Relaxed structures: Ni2TeSe3

Sheets with different numbers of (0001) layers were taken from layered Ni2TeSe3, stacked as in the bulk. Each sheet stands free in vacuum, and its atoms and in-plane lattice relaxed.

Ni2TeSe3 (R-3m), relaxed in rVV10 (our DFT code):
{"group": "R-3m", "cell": {"a": 7.259, "c": 16.725}, "sites": [["Ni", "3a", 0, 0, 0], ["Ni", "9e", 0, 0.5, 0], ["Se", "18h", 0.0037, 0.5019, 0.2597], ["Te", "6c", 0, 0, 0.2412]]}

Ni2TeSe3 (R-3m), relaxed in optPBE-vdW (VASP):
{"group": "R-3m", "cell": {"a": 7.236, "c": 16.926}, "sites": [["Ni", "3a", 0, 0, 0], ["Ni", "9e", 0, 0.5, 0], ["Se", "18h", 0.0032, 0.5016, 0.2609], ["Te", "6c", 0, 0, 0.2428]]}

Ni2TeSe3 (R-3m), relaxed in r2SCAN+rVV10 (our DFT code):
{"group": "R-3m", "cell": {"a": 7.105, "c": 16.728}, "sites": [["Ni", "3a", 0, 0, 0], ["Ni", "9e", 0, 0.5, 0], ["Se", "18h", 0.0036, 0.5018, 0.2611], ["Te", "6c", 0, 0, 0.2432]]}

A sheet of Ni2TeSe3 (R-3m), 1 layer, relaxed in r2SCAN+D3(BJ) (our DFT code):
12
Lattice="7.0638 0 0 -3.5319 6.1174 0 0 0 16.0813" pbc="T T F"
Te 0 4.078 6.521
Se 1.779 1.027 6.821
Se 5.285 1.027 6.821
Se 3.532 4.063 6.821
Ni 0 0 8.041
Ni 3.532 0 8.041
Ni -1.766 3.059 8.041
Ni 1.766 3.059 8.041
Se 0 2.054 9.261
Se -1.753 5.09 9.261
Se 1.753 5.09 9.261
Te 3.532 2.039 9.56

A sheet of Ni2TeSe3 (R-3m), 1 layer, relaxed in rVV10 (our DFT code):
12
Lattice="7.1624 0 0 -3.5812 6.2028 0 0 0 16.0813" pbc="T T F"
Te 0 4.135 6.473
Se 1.798 1.038 6.782
Se 5.364 1.038 6.782
Se 3.581 4.126 6.782
Ni 0 0 8.041
Ni 3.581 0 8.041
Ni -1.791 3.101 8.041
Ni 1.791 3.101 8.041
Se 0 2.076 9.299
Se -1.783 5.165 9.299
Se 1.783 5.165 9.299
Te 3.581 2.068 9.608

A sheet of Ni2TeSe3 (R-3m), 1 layer, relaxed in optPBE-vdW (VASP):
12
Lattice="7.1541 0 0 -3.577 6.1956 0 0 0 16.0813" pbc="T T F"
Te 0 4.13 6.489
Se 1.798 1.038 6.791
Se 5.356 1.038 6.791
Se 3.577 4.12 6.791
Ni 0 0 8.041
Ni 3.577 0 8.041
Ni -1.789 3.098 8.041
Ni 1.789 3.098 8.041
Se 0 2.076 9.29
Se -1.779 5.158 9.29
Se 1.779 5.158 9.29
Te 3.577 2.065 9.593

A sheet of Ni2TeSe3 (R-3m), 1 layer, relaxed in r2SCAN+rVV10 (our DFT code):
12
Lattice="7.0609 0 0 -3.5305 6.115 0 0 0 16.0813" pbc="T T F"
Te 0 4.077 6.523
Se 1.778 1.027 6.821
Se 5.283 1.027 6.821
Se 3.53 4.062 6.821
Ni 0 0 8.041
Ni 3.53 0 8.041
Ni -1.765 3.057 8.041
Ni 1.765 3.057 8.041
Se 0 2.053 9.26
Se -1.752 5.088 9.26
Se 1.752 5.088 9.26
Te 3.53 2.038 9.558

A sheet of Ni2TeSe3 (R-3m), 2 layers, relaxed in r2SCAN+D3(BJ) (our DFT code):
24
Lattice="7.0794 0 0 -3.5397 6.1309 0 0 0 21.655" pbc="T T F"
Te 0 4.087 6.56
Se 1.784 1.03 6.886
Se 5.296 1.03 6.886
Se 3.54 4.071 6.886
Ni 0 0 8.104
Ni -1.765 3.068 8.101
Ni 1.765 3.068 8.101
Ni 0 6.125 8.101
Se 0 2.062 9.315
Se -1.754 5.1 9.315
Se 1.754 5.1 9.315
Te 3.54 2.044 9.589
Te 0 0 12.066
Se -1.754 3.074 12.34
Se 1.754 3.074 12.34
Se 0 6.113 12.34
Ni 0 2.049 13.554
Ni 3.54 2.044 13.551
Ni -1.765 5.106 13.554
Ni 1.765 5.106 13.554
Se 1.756 1.014 14.769
Se 5.323 1.014 14.769
Se 3.54 4.103 14.769
Te 0 4.087 15.095

A sheet of Ni2TeSe3 (R-3m), 2 layers, relaxed in rVV10 (our DFT code):
24
Lattice="7.2101 0 0 -3.6051 6.2441 0 0 0 21.655" pbc="T T F"
Te 0 4.163 6.486
Se 1.818 1.049 6.81
Se 5.392 1.049 6.81
Se 3.605 4.145 6.81
Ni 0 0 8.056
Ni -1.8 3.123 8.062
Ni 1.8 3.123 8.062
Ni 0 6.242 8.062
Se 0 2.099 9.3
Se -1.787 5.194 9.3
Se 1.787 5.194 9.3
Te 3.605 2.081 9.595
Te 0 0 12.06
Se -1.787 3.131 12.355
Se 1.787 3.131 12.355
Se 0 6.226 12.355
Ni 0 2.084 13.593
Ni 3.605 2.081 13.599
Ni -1.8 5.202 13.593
Ni 1.8 5.202 13.593
Se 1.787 1.032 14.845
Se 5.423 1.032 14.845
Se 3.605 4.18 14.845
Te 0 4.163 15.17

A sheet of Ni2TeSe3 (R-3m), 2 layers, relaxed in optPBE-vdW (VASP):
24
Lattice="7.1897 0 0 -3.5949 6.2265 0 0 0 21.655" pbc="T T F"
Te 0 4.151 6.483
Se 1.812 1.046 6.804
Se 5.378 1.046 6.804
Se 3.595 4.134 6.804
Ni 0 0 8.046
Ni -1.795 3.115 8.051
Ni 1.795 3.115 8.051
Ni 0 6.224 8.051
Se 0 2.091 9.286
Se -1.784 5.181 9.286
Se 1.784 5.181 9.286
Te 3.595 2.075 9.578
Te 0 0 12.077
Se -1.784 3.121 12.37
Se 1.784 3.121 12.37
Se 0 6.211 12.37
Ni 0 2.078 13.604
Ni 3.595 2.075 13.609
Ni -1.795 5.187 13.604
Ni 1.795 5.187 13.604
Se 1.783 1.029 14.851
Se 5.407 1.029 14.851
Se 3.595 4.168 14.851
Te 0 4.151 15.172

A sheet of Ni2TeSe3 (R-3m), 2 layers, relaxed in r2SCAN+rVV10 (our DFT code):
24
Lattice="7.0799 0 0 -3.54 6.1314 0 0 0 21.655" pbc="T T F"
Te 0 4.088 6.557
Se 1.784 1.03 6.879
Se 5.296 1.03 6.879
Se 3.54 4.071 6.879
Ni 0 0 8.098
Ni -1.765 3.068 8.096
Ni 1.765 3.068 8.096
Ni 0 6.126 8.096
Se 0 2.062 9.311
Se -1.754 5.1 9.311
Se 1.754 5.1 9.311
Te 3.54 2.044 9.585
Te 0 0 12.07
Se -1.754 3.075 12.344
Se 1.754 3.075 12.344
Se 0 6.113 12.344
Ni 0 2.049 13.559
Ni 3.54 2.044 13.557
Ni -1.765 5.107 13.559
Ni 1.765 5.107 13.559
Se 1.756 1.014 14.776
Se 5.324 1.014 14.776
Se 3.54 4.104 14.776
Te 0 4.088 15.098
